Relaxed structures: Mg2Pb

In Mg2Pb, one Mg atom in 16 was replaced by Cu or In. All runs used one cell of 24 atoms, in which the atoms and the lattice relaxed.

Cu substituting for Mg in Mg2Pb (Fm-3m), 1 in 16, relaxed in r2SCAN (VASP):
{"group": "F-43m", "cell": {"a": 13.572}, "sites": [["Cu", "4d", 0.25, 0.25, 0.75], ["Mg", "4a", 0, 0, 0], ["Mg", "4b", 0, 0, 0.5], ["Mg", "4c", 0.25, 0.25, 0.25], ["Mg", "24f", 0, 0, 0.2515], ["Mg", "24g", 0.0046, 0.25, 0.75], ["Pb", "16e", 0.1253, 0.1253, 0.1253], ["Pb", "16e", 0.1275, 0.1275, 0.6275]]}

Cu substituting for Mg in Mg2Pb (Fm-3m), 1 in 16, relaxed in PBE (VASP):
{"group": "F-43m", "cell": {"a": 13.741}, "sites": [["Cu", "4d", 0.25, 0.25, 0.75], ["Mg", "4a", 0, 0, 0], ["Mg", "4b", 0, 0, 0.5], ["Mg", "4c", 0.25, 0.25, 0.25], ["Mg", "24f", 0, 0, 0.252], ["Mg", "24g", 0.0041, 0.25, 0.75], ["Pb", "16e", 0.1253, 0.1253, 0.1253], ["Pb", "16e", 0.1279, 0.1279, 0.6279]]}

In substituting for Mg in Mg2Pb (Fm-3m), 1 in 16, relaxed in r2SCAN (VASP):
{"group": "F-43m", "cell": {"a": 13.717}, "sites": [["In", "4d", 0.25, 0.25, 0.75], ["Mg", "4a", 0, 0, 0], ["Mg", "4b", 0, 0, 0.5], ["Mg", "4c", 0.25, 0.25, 0.25], ["Mg", "24f", 0, 0, 0.2484], ["Mg", "24g", 0, 0.25, 0.25], ["Pb", "16e", 0.1222, 0.1222, 0.6222], ["Pb", "16e", 0.125, 0.125, 0.125]]}

In substituting for Mg in Mg2Pb (Fm-3m), 1 in 16, relaxed in PBE (VASP):
{"group": "F-43m", "cell": {"a": 13.906}, "sites": [["In", "4d", 0.25, 0.25, 0.75], ["Mg", "4a", 0, 0, 0], ["Mg", "4b", 0, 0, 0.5], ["Mg", "4c", 0.25, 0.25, 0.25], ["Mg", "24f", 0, 0, 0.248], ["Mg", "24g", 0.0003, 0.25, 0.25], ["Pb", "16e", 0.122, 0.122, 0.622], ["Pb", "16e", 0.125, 0.125, 0.125]]}
